Computed properties of Ge4SeS3 (Pm-3m)

This crystal was built from PbSe (Fm-3m) by replacing 75% of the Se by S in an ordered pattern, then replacing Pb by Ge.

PBEsol: plane-wave DFT (GPAW), gave the structure
PET-OMat-S: machine-learned potential, relaxed for itself

Computing times, on virtual CPUs of a shared server
Method | k-points | One run
PBEsol (GPAW) | 8×8×8 | 68 s on 2 CPUs
r2SCAN (VASP) | 8×8×8 | not given
PET-OMat-S | n/a | under 1 s on 1 CPU
One run is the wall time to compute the 8-atom cell from scratch, at fixed geometry with those k-points, plus any analysis of its bands, orbitals and charges, which differs between methods.

A machine-learned potential finds that this structure, once disturbed, distorts and gains at least 40 meV per atom. The formation energy's elemental references include the S8 molecule.

The crystal is cubic (Pm-3m). Its primitive cell in POSCAR format:
Ge4SeS3
1.0
5.3948 0 0
0 5.3948 0
0 0 5.3948
S Se Ge
3 1 4
Direct
0.5 0.5 0.5
0 0 0.5
0.5 0 0
0 0.5 0
0 0 0
0.5 0.5 0
0 0.5 0.5
0.5 0 0.5

Formation energy (eV/atom): PBEsol gives −0.274, PET-OMat-S gives −0.192
Volume per atom (Å³): PBEsol gives 19.63, PET-OMat-S gives 20.86
Bulk modulus (GPa): PBEsol gives 71, PET-OMat-S gives 56
Shear modulus (GPa): PBEsol gives 53, PET-OMat-S gives 33
Debye temperature from elasticity (K): PBEsol gives 400, PET-OMat-S gives 322
Highest TO phonon at Γ (cm⁻¹): PBEsol gives 146, PET-OMat-S gives 141

It has no band gap in PBEsol.

The polar vibrations of monochalcogenides of Ge, Sn or Pb are sensitive to the pseudopotential, the basis and, with a narrow gap or none, the k-mesh. Under one functional, two programs can differ on them by tens of cm⁻¹, and even on whether the cell is stable, so a difference between methods needn't come from the functional. At 0 K, PBEsol finds it unstable, with imaginary vibration at the zone centre (down to 97i cm⁻¹).